Orthorhombic TaNb2 from first principles

The starting structure is that of Nb (Im-3m), with 1/3 of the Nb replaced by Ta in one ordered arrangement.

Method
Structure relaxed by PBE in the program VASP. Relaxed separately: the machine-learned potential PET-OMat-S.

Computing times, on virtual CPUs of a shared server
Method | k-points | One run
PBE (VASP) | 14×14×14 | 3.4 min on 1 CPU
PET-OMat-S | n/a | under 1 s on 1 CPU
One run is the wall time to compute the 3-atom cell from scratch, at fixed geometry with those k-points, plus any analysis of its bands, orbitals and charges, which differs between methods.

The density of states is a broadened average over interpolated bands, and can be 20% or more from the value at the Fermi level itself. The Fermi velocity is from interpolated bands, which at times puts it 10 to 20% too low.

Properties
Property | PBE | PET-OMat-S
Formation energy (eV/atom) | −0.002 | 0.002
Volume per atom (Å³) | 18.17 | 18.29
Bulk modulus (GPa) | n/a | 173
Density of states at E_F (states/eV per atom) | 1.46 | n/a
Highest phonon at Γ (cm⁻¹) | 157 | 163
Mean Fermi velocity (10⁵ m/s) | 4.6 | n/a

It has no band gap in PBE, and the states at the Fermi level are mainly Nb d and Ta d.

Stability
At 0 K, PBE finds no imaginary vibration at the zone centre.

Structure
The crystal is orthorhombic, Fmmm (No. 69), with a = 3.308 Å, b = 4.695 Å, c = 14.040 Å. Its sites are Nb 8i (0, 0, 1/3); Ta 4a (0, 0, 0).